Na2SnZrSe2S2 (P2/m)

This crystal was derived from Na2SnZrSe4 (P2/m) by replacing 50% of the Se by S in an ordered pattern.

Structure relaxed by r2SCAN in our DFT code. Relaxed separately: the hybrid HSE06 (our DFT code), PBEsol (our DFT code) and the machine-learned potential SevenNet-l3i5.

Computing times, on virtual CPUs of a shared AMD EPYC server
Method | k-points | One run
r2SCAN (our DFT code) | 4×6×4 | 66 s on 1 CPU
r2SCAN (GPAW) | 4×6×4 | not given
PBEsol (our DFT code) | 4×6×4 | 33 s on 1 CPU
rSCAN (GPAW) | 4×6×4 | not given
M06-SX (VASP) | 2×4×2 | not given
HSE06 (our DFT code) | 3×4×3 | 52 s on 1 CPU
SevenNet-l3i5 | n/a | under 1 s on 1 CPU
One run is the wall time to compute the 8-atom cell from scratch, at fixed geometry with those k-points, plus any analysis of its bands, orbitals and charges, which differs between methods. Semilocal runs correct the energies, forces and stresses of HSE06 (our DFT code) for a coarse k-mesh, and a single run's time leaves them out.

The formation energy's elemental references include the S8 molecule. The HSE06 k-mesh is coarse, which can put its gap about 0.1 eV off.

The crystal is monoclinic (P2/m). Its primitive cell in POSCAR format:
Na2SnZrSe2S2
1.0
7.0609 0 -0.0883
0 3.9675 0
-2.2897 0 6.7453
Na Se S Zr Sn
2 2 2 1 1
Direct
0 0 0
0 0.5 0.5
0.2681 0 0.7686
0.7319 0 0.2314
0.2848 0.5 0.227
0.7152 0.5 0.773
0.5 0.5 0
0.5 0 0.5

Zr has 2 S at 2.56 and 4 Se at 2.74 Å; Sn has 4 S at 2.84 and 2 Se at 2.90 Å.

At 0 K, r2SCAN finds no imaginary vibration at the zone centre, though BEEF-vdW in the program VASP finds it unstable, with imaginary vibration at the zone centre (down to 145i cm⁻¹). Its r2SCAN energy of mixing from Na2SnZrSe4 and Na2SnZrS4 in the P2/m structure is +13 meV/atom.

Property | r2SCAN | HSE06 | PBEsol | SevenNet-l3i5
Band gap (eV) | 0.00 | 0.25 | 0.00 | n/a
Formation energy (eV/atom) | −1.300 | −1.223 | −1.136 | −1.098
Volume per atom (Å³) | 23.52 | 23.68 | 22.89 | 24.56
Bulk modulus (GPa) | n/a | n/a | 41 | 35
Shear modulus (GPa) | n/a | n/a | 27 | 18
Debye temperature from elasticity (K) | n/a | n/a | 291 | 241

It has no band gap in r2SCAN.